Cubic Ni6In2N from first principles

Ni6In2N was modelled from Mg6In2N (Fm-3m) by replacing Mg by Ni.

r2SCAN: meta-GGA DFT (VASP), gave the structure
PBEsol: plane-wave DFT (VASP), relaxed for itself
PET-OMAD-S: machine-learned potential, relaxed for itself

Computing times, on virtual CPUs of a shared Intel Xeon server
Method | k-points | One run
r2SCAN (VASP) | 7×7×7 | 2.3 min on 2 CPUs
PBEsol (VASP) | 7×7×7 | 55 s on 1 CPU
PET-OMAD-S | n/a | under 1 s on 1 CPU
One run is the wall time to compute the 9-atom cell from scratch, at fixed geometry with those k-points, plus any analysis of its bands, orbitals and charges, which differs between methods.

The properties listed below are for a state with no moment on Ni. The thermal expansion is from quasi-harmonic theory to first order, for the perfect crystal. Against 74 measured crystals, r2SCAN's mean coefficient was typically 10% off, and one time in ten 30% or more. PBEsol's was no worse, at 9% and 21%. The phonons were computed in supercells, with k-meshes of their own and a smearing of 0.3 eV. The heat capacity is that of harmonic phonons and any free electrons at the static lattice, with the work of expansion. Against 65 measured crystals, the heat capacity in r2SCAN or PBEsol was typically 1.5% off, and one time in ten 5% or more.

data_Ni6In2N
_symmetry_space_group_name_H-M 'Fm-3m'
_symmetry_Int_Tables_number 225
_cell_length_a 7.54
_cell_length_b 7.54
_cell_length_c 7.54
_cell_angle_alpha 90
_cell_angle_beta 90
_cell_angle_gamma 90
loop_
_atom_site_label
_atom_site_fract_x
_atom_site_fract_y
_atom_site_fract_z
N1 0 0 0
Ni1 0 0 0.2515
In1 0.25 0.25 0.25

Property | Method and value
Formation energy (eV/atom) | r2SCAN gives −0.131, PBEsol gives −0.181
Volume per atom (Å³) | r2SCAN gives 11.91, PBEsol gives 11.73, PET-OMAD-S gives 11.74
Mean linear thermal expansion coefficient at 300 K (10⁻⁶/K) | r2SCAN gives 11.4, PBEsol gives 11.2
Heat capacity at constant pressure at 300 K (J/(K·mol of atoms)) | r2SCAN gives 23.3, PBEsol gives 23.3

It has no band gap in r2SCAN, and the states at the Fermi level are mainly Ni d.

At 0 K, r2SCAN finds no imaginary vibration at the zone centre.